Relaxed structures: HfZr2TiN4

One point defect at a time was put into HfZr2TiN4: N vacancy (next to 3 Hf and 3 Zr); N vacancy (next to 2 N, 3 Ti and 3 Zr); Hf-on-Ti antisite. The perfect cell has 32 atoms. Its lattice was held, and the atoms relaxed.

HfZr2TiN4 (P3m1), relaxed in PBEsol:
{"group": "P3m1", "cell": {"a": 3.098, "c": 10.683}, "sites": [["Hf", "1a", 0, 0, 0.8683], ["N", "1b", "1/3", "2/3", 0.2527], ["N", "1b", "1/3", "2/3", 0.5097], ["N", "1b", "1/3", "2/3", 0.7431], ["N", "1b", "1/3", "2/3", 0.9945], ["Ti", "1c", "2/3", "1/3", 0.6257], ["Zr", "1a", 0, 0, 0.3815], ["Zr", "1c", "2/3", "1/3", 0.1244]]}

HfZr2TiN4 (P3m1), relaxed in r2SCAN+rVV10:
{"group": "P3m1", "cell": {"a": 3.111, "c": 10.749}, "sites": [["Hf", "1c", "2/3", "1/3", 0.1316], ["N", "1a", 0, 0, 0.0059], ["N", "1a", 0, 0, 0.2562], ["N", "1a", 0, 0, 0.4905], ["N", "1a", 0, 0, 0.7473], ["Ti", "1b", "1/3", "2/3", 0.3741], ["Zr", "1b", "1/3", "2/3", 0.8757], ["Zr", "1c", "2/3", "1/3", 0.6186]]}

A neutral N vacancy (next to 3 Hf and 3 Zr) in HfZr2TiN4 (P3m1), 32-atom cell, relaxed in r2SCAN:
{"group": "P3m1", "cell": {"a": 6.235, "c": 10.773}, "sites": [["Hf", "1b", "1/3", "2/3", 0.8709], ["Hf", "3d", 0.3393, 0.1696, 0.8659], ["N", "1a", 0, 0, 0.2495], ["N", "1a", 0, 0, 0.5106], ["N", "1a", 0, 0, 0.7495], ["N", "3d", 0.0004, 0.5002, 0.9941], ["N", "3d", 0.0009, 0.5004, 0.7436], ["N", "3d", 0.5004, 0.0008, 0.2527], ["N", "3d", 0.5004, 0.0009, 0.5094], ["Ti", "1c", "2/3", "1/3", 0.6229], ["Ti", "3d", 0.1668, 0.3337, 0.6276], ["Zr", "1b", "1/3", "2/3", 0.3834], ["Zr", "1c", "2/3", "1/3", 0.122], ["Zr", "3d", 0.169, 0.3381, 0.1255], ["Zr", "3d", 0.3328, 0.1664, 0.3802]]}

A neutral N vacancy (next to 3 Hf and 3 Zr) in HfZr2TiN4 (P3m1), 32-atom cell, relaxed in PBEsol:
{"group": "P3m1", "cell": {"a": 6.195, "c": 10.683}, "sites": [["Hf", "1b", "1/3", "2/3", 0.8705], ["Hf", "3d", 0.339, 0.1695, 0.8655], ["N", "1a", 0, 0, 0.2492], ["N", "1a", 0, 0, 0.5109], ["N", "1a", 0, 0, 0.7487], ["N", "3d", 0.0003, 0.5002, 0.9944], ["N", "3d", 0.0004, 0.5002, 0.7429], ["N", "3d", 0.5002, 0.0004, 0.2527], ["N", "3d", 0.5004, 0.0008, 0.5097], ["Ti", "1c", "2/3", "1/3", 0.6232], ["Ti", "3d", 0.1667, 0.3335, 0.6275], ["Zr", "1b", "1/3", "2/3", 0.3834], ["Zr", "1c", "2/3", "1/3", 0.1224], ["Zr", "3d", 0.169, 0.338, 0.1261], ["Zr", "3d", 0.3327, 0.1663, 0.3803]]}

A neutral N vacancy (next to 3 Hf and 3 Zr) in HfZr2TiN4 (P3m1), 32-atom cell, relaxed in r2SCAN+rVV10:
{"group": "P3m1", "cell": {"a": 6.222, "c": 10.749}, "sites": [["Hf", "1b", "1/3", "2/3", 0.8708], ["Hf", "3d", 0.3391, 0.1696, 0.866], ["N", "1a", 0, 0, 0.2496], ["N", "1a", 0, 0, 0.5107], ["N", "1a", 0, 0, 0.7494], ["N", "3d", 0.0004, 0.5002, 0.994], ["N", "3d", 0.0008, 0.5004, 0.7435], ["N", "3d", 0.5004, 0.0007, 0.2527], ["N", "3d", 0.5004, 0.0008, 0.5095], ["Ti", "1c", "2/3", "1/3", 0.6232], ["Ti", "3d", 0.1668, 0.3336, 0.6276], ["Zr", "1b", "1/3", "2/3", 0.3833], ["Zr", "1c", "2/3", "1/3", 0.122], ["Zr", "3d", 0.169, 0.3379, 0.1254], ["Zr", "3d", 0.3328, 0.1664, 0.3802]]}

A neutral N vacancy (next to 2 N, 3 Ti and 3 Zr) in HfZr2TiN4 (P3m1), 32-atom cell, relaxed in r2SCAN:
{"group": "P3m1", "cell": {"a": 6.235, "c": 10.773}, "sites": [["Hf", "1b", "1/3", "2/3", 0.8705], ["Hf", "3d", 0.3331, 0.1666, 0.8659], ["N", "1a", 0, 0, 0.2564], ["N", "1a", 0, 0, 0.7318], ["N", "1a", 0, 0, 0.9919], ["N", "3d", 0.0002, 0.5001, 0.5103], ["N", "3d", 0.0005, 0.5003, 0.7447], ["N", "3d", 0.0006, 0.5003, 0.9944], ["N", "3d", 0.0007, 0.5003, 0.2524], ["Ti", "1c", "2/3", "1/3", 0.6234], ["Ti", "3d", 0.1725, 0.3451, 0.6293], ["Zr", "1b", "1/3", "2/3", 0.3839], ["Zr", "1c", "2/3", "1/3", 0.1227], ["Zr", "3d", 0.1662, 0.3325, 0.1258], ["Zr", "3d", 0.3388, 0.1694, 0.3804]]}

A neutral N vacancy (next to 2 N, 3 Ti and 3 Zr) in HfZr2TiN4 (P3m1), 32-atom cell, relaxed in PBEsol:
{"group": "P3m1", "cell": {"a": 6.195, "c": 10.683}, "sites": [["Hf", "1b", "1/3", "2/3", 0.8703], ["Hf", "3d", 0.3329, 0.1664, 0.8658], ["N", "1a", 0, 0, 0.257], ["N", "1a", 0, 0, 0.7309], ["N", "1a", 0, 0, 0.9924], ["N", "3d", 0.0002, 0.5001, 0.2525], ["N", "3d", 0.0003, 0.5001, 0.5104], ["N", "3d", 0.0003, 0.5002, 0.9947], ["N", "3d", 0.0007, 0.5004, 0.7439], ["Ti", "1c", "2/3", "1/3", 0.6236], ["Ti", "3d", 0.1725, 0.3451, 0.6297], ["Zr", "1b", "1/3", "2/3", 0.3837], ["Zr", "1c", "2/3", "1/3", 0.1229], ["Zr", "3d", 0.1663, 0.3326, 0.126], ["Zr", "3d", 0.3387, 0.1694, 0.3801]]}

A neutral N vacancy (next to 2 N, 3 Ti and 3 Zr) in HfZr2TiN4 (P3m1), 32-atom cell, relaxed in r2SCAN+rVV10:
{"group": "P3m1", "cell": {"a": 6.222, "c": 10.749}, "sites": [["Hf", "1b", "1/3", "2/3", 0.8704], ["Hf", "3d", 0.3331, 0.1666, 0.8659], ["N", "1a", 0, 0, 0.2564], ["N", "1a", 0, 0, 0.7317], ["N", "1a", 0, 0, 0.9918], ["N", "3d", 0.0003, 0.5002, 0.5104], ["N", "3d", 0.0006, 0.5003, 0.2524], ["N", "3d", 0.0006, 0.5003, 0.9943], ["N", "3d", 0.0006, 0.5003, 0.7446], ["Ti", "1c", "2/3", "1/3", 0.6235], ["Ti", "3d", 0.1724, 0.3448, 0.6293], ["Zr", "1b", "1/3", "2/3", 0.3838], ["Zr", "1c", "2/3", "1/3", 0.1227], ["Zr", "3d", 0.1663, 0.3326, 0.1258], ["Zr", "3d", 0.3386, 0.1693, 0.3806]]}

A neutral Hf-on-Ti antisite in HfZr2TiN4 (P3m1), 32-atom cell, relaxed in r2SCAN:
{"group": "P3m1", "cell": {"a": 6.235, "c": 10.773}, "sites": [["Hf", "1a", 0, 0, 0.626], ["Hf", "1c", "2/3", "1/3", 0.8692], ["Hf", "3d", 0.1671, 0.3342, 0.8704], ["N", "1b", "1/3", "2/3", 0.2519], ["N", "1b", "1/3", "2/3", 0.5085], ["N", "1b", "1/3", "2/3", 0.745], ["N", "1b", "1/3", "2/3", 0.9949], ["N", "3d", 0.3332, 0.1666, 0.995], ["N", "3d", 0.3332, 0.1666, 0.2519], ["N", "3d", 0.3375, 0.1688, 0.7458], ["N", "3d", 0.3376, 0.1688, 0.5074], ["Ti", "3d", 0.0017, 0.5008, 0.6257], ["Zr", "1a", 0, 0, 0.1243], ["Zr", "1c", "2/3", "1/3", 0.3805], ["Zr", "3d", 0.1671, 0.3341, 0.3796], ["Zr", "3d", 0.5002, 0.0003, 0.1242]]}

A neutral Hf-on-Ti antisite in HfZr2TiN4 (P3m1), 32-atom cell, relaxed in PBEsol:
{"group": "P3m1", "cell": {"a": 6.195, "c": 10.683}, "sites": [["Hf", "1a", 0, 0, 0.6259], ["Hf", "1c", "2/3", "1/3", 0.8695], ["Hf", "3d", 0.1672, 0.3343, 0.8702], ["N", "1b", "1/3", "2/3", 0.252], ["N", "1b", "1/3", "2/3", 0.5089], ["N", "1b", "1/3", "2/3", 0.7441], ["N", "1b", "1/3", "2/3", 0.9953], ["N", "3d", 0.333, 0.1665, 0.9953], ["N", "3d", 0.333, 0.1665, 0.252], ["N", "3d", 0.3383, 0.1691, 0.7452], ["N", "3d", 0.3384, 0.1692, 0.5074], ["Ti", "3d", 0.0008, 0.5004, 0.6256], ["Zr", "1a", 0, 0, 0.1244], ["Zr", "1c", "2/3", "1/3", 0.3802], ["Zr", "3d", 0.1672, 0.3343, 0.3798], ["Zr", "3d", 0.5001, 0.0003, 0.1243]]}

A neutral Hf-on-Ti antisite in HfZr2TiN4 (P3m1), 32-atom cell, relaxed in r2SCAN+rVV10:
{"group": "P3m1", "cell": {"a": 6.222, "c": 10.749}, "sites": [["Hf", "1a", 0, 0, 0.626], ["Hf", "1c", "2/3", "1/3", 0.8692], ["Hf", "3d", 0.1671, 0.3341, 0.8703], ["N", "1b", "1/3", "2/3", 0.2519], ["N", "1b", "1/3", "2/3", 0.5086], ["N", "1b", "1/3", "2/3", 0.7449], ["N", "1b", "1/3", "2/3", 0.9948], ["N", "3d", 0.3332, 0.1666, 0.9949], ["N", "3d", 0.3332, 0.1666, 0.2519], ["N", "3d", 0.3377, 0.1689, 0.7457], ["N", "3d", 0.3378, 0.1689, 0.5075], ["Ti", "3d", 0.0016, 0.5008, 0.6258], ["Zr", "1a", 0, 0, 0.1242], ["Zr", "1c", "2/3", "1/3", 0.3804], ["Zr", "3d", 0.1671, 0.3341, 0.3796], ["Zr", "3d", 0.5001, 0.0003, 0.1242]]}
